Cubic Sc4P3S from first principles

Sc4P3S was modelled from ScS (Fm-3m) by replacing 75% of the S by P in an ordered pattern.

How was it computed?
Structure relaxed by r2SCAN in the program VASP. Relaxed separately: PBEsol (Quantum ESPRESSO).

Computing times, on virtual CPUs of a shared Intel Xeon server
Method | k-points | One run
r2SCAN (VASP) | 7×7×7 | not given
PBEsol (Quantum ESPRESSO) | 7×7×7 | 2.8 min on 1 CPU
LAK (VASP) | 7×7×7 | not given
One run is the wall time to compute the 8-atom cell from scratch, at fixed geometry with those k-points, plus any analysis of its bands, orbitals and charges, which differs between methods.

The formation energy's elemental references include orthorhombic P and the S8 molecule. The thermal expansion is from quasi-harmonic theory to first order, for the perfect crystal. Against 74 measured crystals, r2SCAN's mean coefficient was typically 10% off, and one time in ten 30% or more. PBEsol's was no worse, at 9% and 21%. The phonons were computed in supercells, with k-meshes of their own and a smearing of 0.3 eV. The learned potential's expansion is only a rough guide: typically 10% off PBEsol's, and at times a third or more. A metal's electrons add a small part, which the learned potential leaves out. The heat capacity is that of harmonic phonons and any free electrons at the static lattice, with the work of expansion. Against 65 measured crystals, the heat capacity in r2SCAN or PBEsol was typically 1.5% off, and one time in ten 5% or more.

Where are the atoms?
data_Sc4P3S
_symmetry_space_group_name_H-M 'Pm-3m'
_symmetry_Int_Tables_number 221
_cell_length_a 5.294
_cell_length_b 5.294
_cell_length_c 5.294
_cell_angle_alpha 90
_cell_angle_beta 90
_cell_angle_gamma 90
loop_
_atom_site_label
_atom_site_fract_x
_atom_site_fract_y
_atom_site_fract_z
P1 0 0.5 0.5
S1 0 0 0
Sc1 0 0 0.5
Sc2 0.5 0.5 0.5

What does the calculation predict?
Property | r2SCAN | PBEsol
Formation energy (eV/atom) | −1.861 | −1.728
Volume per atom (Å³) | 18.54 | 17.78
Mean linear thermal expansion coefficient at 300 K (10⁻⁶/K) | 9.8 | 9.8
Heat capacity at constant pressure at 300 K (J/(K·mol of atoms)) | 22.6 | 22.5

It has no band gap in r2SCAN, and the states at the Fermi level are mainly Sc d.

What is known of its stability?
At 0 K, r2SCAN finds no imaginary vibration at the zone centre. Its r2SCAN energy of mixing from ScS and ScP in the Fm-3m structure is −57 meV/atom.